Relaxed structures: Ga8Te3SeS4

One point defect at a time was put into Ga8Te3SeS4: Se-on-Te antisite (site 1 of 3); Ga interstitial; Te interstitial. The perfect cell has 32 atoms. Its lattice was held, and the atoms relaxed.

Ga8Te3SeS4 (P1), relaxed in r2SCAN+D3(BJ):
32
Lattice="-1.5654 3.806 6.3291 1.566 3.8048 -6.3283 -15.5318 -1.9047 -5.5073" pbc="T T T"
Te -12.8 1.913 -10.084
Ga -11.996 1.914 -7.575
Ga -9.629 1.912 -7.009
S -13.187 0.012 -6.824
S -13.187 3.817 -6.823
S -5.027 1.89 -6.069
S -8.913 3.815 -5.764
Ga -4.306 3.793 -4.855
Ga -12.753 0.011 -4.54
Ga -12.753 3.816 -4.54
Ga -1.944 3.792 -4.268
Ga -10.402 0.009 -3.927
Ga -10.402 3.814 -3.926
Te -14.365 1.914 -3.755
Te -6.148 -0.011 -2.981
Te -6.147 3.795 -2.981
Se -9.582 1.912 -2.564
Se -9.581 5.717 -2.563
Te -1.145 3.791 -1.754
Ga -5.103 1.892 -1.528
Ga -5.103 5.697 -1.528
Ga -13.562 1.915 -1.246
Ga -2.751 1.89 -0.954
Ga -2.751 5.695 -0.954
Ga -11.194 1.913 -0.68
S -6.593 1.891 0.259
S -10.479 3.816 0.565
S -2.303 1.889 1.328
S -2.302 5.695 1.329
Ga -5.871 3.794 1.473
Ga -3.51 3.792 2.061
Te -2.711 3.792 4.575

Ga8Te3SeS4 (P1), relaxed in r2SCAN+D4:
32
Lattice="-1.5632 3.8059 6.3371 1.5632 3.8052 -6.3366 -15.591 -1.9032 -5.5353" pbc="T T T"
Te -12.848 1.914 -10.106
Ga -12.044 1.915 -7.595
Ga -9.674 1.913 -7.031
S -13.233 0.012 -6.84
S -13.233 3.818 -6.84
S -5.042 1.891 -6.085
S -8.96 3.816 -5.784
Ga -4.322 3.794 -4.87
Ga -12.798 0.011 -4.556
Ga -12.798 3.817 -4.556
Ga -1.959 3.793 -4.284
Ga -10.446 0.01 -3.943
Ga -10.446 3.815 -3.943
Te -14.411 1.915 -3.769
Te -6.165 -0.01 -2.994
Te -6.165 3.795 -2.994
Se -9.625 1.913 -2.58
Se -9.625 5.718 -2.58
Te -1.159 3.793 -1.769
Ga -5.119 1.893 -1.54
Ga -5.119 5.698 -1.54
Ga -13.607 1.915 -1.258
Ga -2.765 1.891 -0.967
Ga -2.765 5.696 -0.967
Ga -11.237 1.914 -0.694
S -6.605 1.892 0.252
S -10.523 3.817 0.553
S -2.316 1.89 1.316
S -2.316 5.696 1.316
Ga -5.885 3.795 1.467
Ga -3.522 3.793 2.053
Te -2.722 3.793 4.568

A neutral Se-on-Te antisite (site 1 of 3) in Ga8Te3SeS4 (P1), 32-atom cell, relaxed in r2SCAN+D3(BJ):
32
Lattice="-1.5654 3.806 6.3291 1.566 3.8048 -6.3283 -15.5318 -1.9047 -5.5073" pbc="T T T"
Te -12.794 1.913 -10.112
Ga -12.001 1.913 -7.601
Ga -9.633 1.911 -7.034
S -13.202 0.015 -6.857
S -13.199 3.813 -6.857
S -5.002 1.893 -6.035
S -8.915 3.816 -5.792
Ga -4.295 3.794 -4.812
Ga -12.756 0.012 -4.576
Ga -12.755 3.813 -4.575
Ga -1.937 3.793 -4.196
Ga -10.406 0.009 -3.958
Ga -10.406 3.813 -3.956
Te -14.37 1.913 -3.793
Te -6.126 -0.01 -2.944
Te -6.147 3.795 -2.949
Se -9.589 1.911 -2.59
Se -9.589 5.717 -2.592
Se -1.351 3.792 -1.776
Ga -5.083 1.9 -1.498
Ga -5.083 5.69 -1.497
Ga -13.576 1.915 -1.279
Ga -2.721 1.922 -0.941
Ga -2.721 5.664 -0.941
Ga -11.206 1.913 -0.708
S -6.567 1.89 0.294
S -10.479 3.813 0.538
S -2.285 1.891 1.363
S -2.284 5.695 1.363
Ga -5.85 3.794 1.51
Ga -3.488 3.793 2.095
Te -2.684 3.793 4.606

A neutral Se-on-Te antisite (site 1 of 3) in Ga8Te3SeS4 (P1), 32-atom cell, relaxed in rVV10:
32
Lattice="-1.6319 3.8893 6.4615 1.6283 3.8903 -6.4629 -15.4306 -1.9366 -5.4401" pbc="T T T"
Te -12.721 1.969 -10.218
Ga -11.92 1.969 -7.653
Ga -9.509 1.966 -7.061
S -13.149 0.03 -6.898
S -13.148 3.91 -6.899
S -4.963 1.934 -6.105
S -8.792 3.916 -5.792
Ga -4.258 3.876 -4.849
Ga -12.716 0.025 -4.567
Ga -12.718 3.911 -4.567
Ga -1.856 3.875 -4.21
Ga -10.323 0.021 -3.926
Ga -10.326 3.91 -3.926
Te -14.364 1.968 -3.775
Te -6.149 3.876 -2.95
Te -6.123 -0.013 -2.943
Se -9.49 1.966 -2.523
Se -9.491 5.856 -2.525
Se -1.255 3.874 -1.733
Ga -5.068 1.941 -1.463
Ga -5.071 5.815 -1.464
Ga -13.563 1.97 -1.204
Ga -2.662 1.961 -0.885
Ga -2.665 5.788 -0.886
Ga -11.149 1.968 -0.604
S -6.593 1.927 0.357
S -10.418 3.909 0.672
S -2.238 1.931 1.471
S -2.24 5.817 1.47
Ga -5.877 3.876 1.604
Ga -3.472 3.874 2.211
Te -2.66 3.873 4.776

A neutral Se-on-Te antisite (site 1 of 3) in Ga8Te3SeS4 (P1), 32-atom cell, relaxed in r2SCAN+D4:
32
Lattice="-1.5632 3.8059 6.3371 1.5632 3.8052 -6.3366 -15.591 -1.9032 -5.5353" pbc="T T T"
Te -12.844 1.913 -10.133
Ga -12.049 1.913 -7.621
Ga -9.68 1.911 -7.055
S -13.248 0.015 -6.872
S -13.245 3.813 -6.872
S -5.016 1.894 -6.052
S -8.963 3.816 -5.811
Ga -4.311 3.796 -4.828
Ga -12.802 0.012 -4.59
Ga -12.802 3.813 -4.589
Ga -1.952 3.795 -4.214
Ga -10.451 0.009 -3.973
Ga -10.451 3.813 -3.972
Te -14.416 1.913 -3.804
Te -6.142 -0.009 -2.958
Te -6.163 3.796 -2.963
Se -9.633 1.911 -2.605
Se -9.633 5.717 -2.607
Se -1.366 3.794 -1.793
Ga -5.098 1.901 -1.511
Ga -5.099 5.692 -1.511
Ga -13.621 1.914 -1.29
Ga -2.735 1.923 -0.956
Ga -2.735 5.667 -0.956
Ga -11.249 1.913 -0.72
S -6.579 1.892 0.285
S -10.524 3.814 0.527
S -2.298 1.893 1.349
S -2.298 5.697 1.349
Ga -5.863 3.796 1.502
Ga -3.499 3.795 2.087
Te -2.694 3.794 4.598

A neutral Ga interstitial in Ga8Te3SeS4 (P1), 32-atom cell, relaxed in r2SCAN+D3(BJ):
33
Lattice="-1.5654 3.806 6.3291 1.566 3.8048 -6.3283 -15.5318 -1.9047 -5.5073" pbc="T T T"
Te -12.873 1.898 -10.082
Ga -12.095 1.877 -7.565
Ga -6.65 3.813 -7.186
Ga -9.73 1.846 -7.001
S -13.285 -0.01 -6.819
S -13.264 3.79 -6.832
S -4.914 1.924 -6.062
S -9.032 3.792 -5.769
Ga -4.193 3.807 -4.786
Ga -12.819 -0.018 -4.544
Ga -12.867 3.79 -4.55
Ga -1.83 3.814 -4.243
Ga -10.463 -0.012 -3.953
Ga -10.524 3.805 -3.927
Te -14.44 1.871 -3.755
Te -6.087 0.014 -3.051
Te -6.136 3.821 -3.011
Se -9.671 1.903 -2.57
Se -9.664 5.689 -2.568
Te -1.038 3.817 -1.743
Ga -5.017 1.922 -1.587
Ga -5.018 5.714 -1.581
Ga -13.669 1.904 -1.236
Ga -2.664 1.916 -0.985
Ga -2.663 5.715 -0.979
Ga -11.308 1.932 -0.673
S -6.471 1.895 0.266
S -10.515 3.785 0.573
S -2.246 1.911 1.308
S -2.227 5.727 1.312
Ga -5.738 3.812 1.463
Ga -3.388 3.824 2.073
Te -2.611 3.815 4.581

A neutral Ga interstitial in Ga8Te3SeS4 (P1), 32-atom cell, relaxed in rVV10:
33
Lattice="-1.6319 3.8893 6.4615 1.6283 3.8903 -6.4629 -15.4306 -1.9366 -5.4401" pbc="T T T"
Te -12.799 1.953 -10.231
Ga -12.015 1.927 -7.663
Ga -6.562 3.906 -7.213
Ga -9.613 1.882 -7.065
S -13.233 -0.001 -6.904
S -13.207 3.887 -6.921
S -4.864 1.97 -6.084
S -8.938 3.882 -5.804
Ga -4.143 3.894 -4.757
Ga -12.771 -0.008 -4.576
Ga -12.844 3.881 -4.587
Ga -1.733 3.898 -4.224
Ga -10.371 -0.007 -3.958
Ga -10.464 3.895 -3.927
Te -14.433 1.918 -3.766
Te -6.066 0.018 -3.038
Te -6.16 3.912 -2.969
Se -9.583 1.964 -2.544
Se -9.576 5.807 -2.539
Te -0.951 3.901 -1.667
Ga -5.007 1.971 -1.523
Ga -5.01 5.845 -1.515
Ga -13.652 1.96 -1.199
Ga -2.614 1.964 -0.895
Ga -2.613 5.836 -0.891
Ga -11.254 1.99 -0.608
S -6.479 1.941 0.379
S -10.437 3.873 0.666
S -2.199 1.962 1.449
S -2.173 5.847 1.451
Ga -5.744 3.901 1.589
Ga -3.357 3.911 2.229
Te -2.599 3.899 4.795

A neutral Ga interstitial in Ga8Te3SeS4 (P1), 32-atom cell, relaxed in r2SCAN+D4:
33
Lattice="-1.5632 3.8059 6.3371 1.5632 3.8052 -6.3366 -15.591 -1.9032 -5.5353" pbc="T T T"
Te -12.924 1.899 -10.103
Ga -12.144 1.879 -7.585
Ga -6.681 3.814 -7.205
Ga -9.776 1.848 -7.021
S -13.332 -0.009 -6.834
S -13.312 3.791 -6.848
S -4.929 1.924 -6.08
S -9.079 3.794 -5.788
Ga -4.208 3.808 -4.803
Ga -12.866 -0.017 -4.559
Ga -12.913 3.791 -4.564
Ga -1.844 3.815 -4.261
Ga -10.509 -0.011 -3.967
Ga -10.568 3.806 -3.943
Te -14.488 1.873 -3.768
Te -6.104 0.014 -3.062
Te -6.152 3.821 -3.026
Se -9.716 1.904 -2.584
Se -9.708 5.691 -2.582
Te -1.05 3.817 -1.76
Ga -5.032 1.922 -1.599
Ga -5.033 5.714 -1.594
Ga -13.715 1.904 -1.248
Ga -2.676 1.917 -0.999
Ga -2.676 5.716 -0.994
Ga -11.352 1.932 -0.685
S -6.483 1.896 0.257
S -10.562 3.787 0.563
S -2.258 1.912 1.294
S -2.24 5.728 1.298
Ga -5.753 3.812 1.455
Ga -3.4 3.824 2.063
Te -2.621 3.816 4.572

A neutral Te interstitial in Ga8Te3SeS4 (P1), 32-atom cell, relaxed in r2SCAN+D3(BJ):
33
Lattice="-1.5654 3.806 6.3291 1.566 3.8048 -6.3283 -15.5318 -1.9047 -5.5073" pbc="T T T"
Te -12.915 1.848 -10.336
Ga -12.108 1.789 -7.85
Ga -9.745 1.717 -7.355
S -13.342 -0.063 -7.093
S -13.26 3.726 -7.101
S -9.374 3.748 -6.148
Te -6.922 2.808 -6.006
S -4.513 2.014 -5.708
Ga -12.889 -0.052 -4.812
Ga -12.942 3.714 -4.805
Ga -4.129 4.042 -4.51
Ga -10.535 -0.085 -4.236
Ga -10.633 3.707 -4.15
Te -14.537 1.823 -4.025
Ga -1.773 3.962 -4.031
Se -9.679 1.819 -2.866
Se -9.712 5.606 -2.91
Te -6.066 0.122 -2.738
Te -6.028 3.949 -2.696
Ga -13.722 1.86 -1.545
Te -0.997 3.898 -1.54
Ga -4.856 5.849 -1.375
Ga -4.975 2.02 -1.285
Ga -11.369 1.917 -1.058
Ga -2.541 5.842 -0.755
Ga -2.61 1.998 -0.75
S -10.594 3.678 0.277
S -6.451 2.046 0.517
S -2.124 2.014 1.53
S -2.207 5.825 1.544
Ga -5.683 3.814 1.828
Ga -3.327 3.889 2.309
Te -2.516 3.933 4.792

A neutral Te interstitial in Ga8Te3SeS4 (P1), 32-atom cell, relaxed in rVV10:
33
Lattice="-1.6319 3.8893 6.4615 1.6283 3.8903 -6.4629 -15.4306 -1.9366 -5.4401" pbc="T T T"
Te -12.813 1.925 -10.373
Ga -11.98 1.863 -7.838
Ga -9.564 1.775 -7.33
S -13.266 -0.021 -7.079
S -13.179 3.842 -7.09
Te -6.889 2.901 -6.051
S -9.337 3.903 -6.117
S -4.444 2.021 -5.81
Ga -12.827 -0.02 -4.748
Ga -12.901 3.823 -4.742
Ga -4.089 4.112 -4.584
Ga -10.429 -0.061 -4.16
Ga -10.56 3.821 -4.055
Ga -1.69 4.022 -4.109
Te -14.521 1.889 -3.949
Te -6.093 0.101 -2.783
Se -9.557 1.89 -2.755
Se -9.591 5.754 -2.818
Te -6.045 4.014 -2.745
Te -0.929 3.961 -1.563
Ga -13.694 1.943 -1.419
Ga -4.853 5.954 -1.398
Ga -4.984 2.04 -1.298
Ga -11.302 2.021 -0.92
Ga -2.574 2.019 -0.753
Ga -2.496 5.953 -0.76
S -6.499 2.061 0.534
S -10.501 3.773 0.469
S -2.093 2.036 1.578
S -2.174 5.924 1.59
Ga -5.73 3.859 1.884
Ga -3.329 3.949 2.376
Te -2.502 4.001 4.911

A neutral Te interstitial in Ga8Te3SeS4 (P1), 32-atom cell, relaxed in r2SCAN+D4:
33
Lattice="-1.5632 3.8059 6.3371 1.5632 3.8052 -6.3366 -15.591 -1.9032 -5.5353" pbc="T T T"
Te -12.966 1.844 -10.372
Ga -12.16 1.786 -7.885
Ga -9.796 1.716 -7.389
S -13.389 -0.068 -7.123
S -13.311 3.722 -7.131
S -9.41 3.741 -6.177
Te -6.951 2.808 -6.022
S -4.538 2.021 -5.717
Ga -12.935 -0.057 -4.841
Ga -12.987 3.711 -4.835
Ga -4.144 4.045 -4.515
Ga -10.581 -0.089 -4.263
Ga -10.675 3.705 -4.18
Te -14.582 1.819 -4.051
Ga -1.786 3.967 -4.033
Se -9.726 1.816 -2.894
Se -9.756 5.604 -2.933
Te -6.079 0.127 -2.738
Te -6.044 3.953 -2.7
Ga -13.767 1.854 -1.569
Te -1.009 3.905 -1.541
Ga -4.873 5.853 -1.374
Ga -4.988 2.026 -1.285
Ga -11.412 1.91 -1.081
Ga -2.556 5.847 -0.754
Ga -2.623 2.004 -0.748
S -10.642 3.677 0.252
S -6.461 2.05 0.521
S -2.136 2.02 1.532
S -2.217 5.831 1.545
Ga -5.697 3.822 1.83
Ga -3.339 3.896 2.313
Te -2.528 3.938 4.799
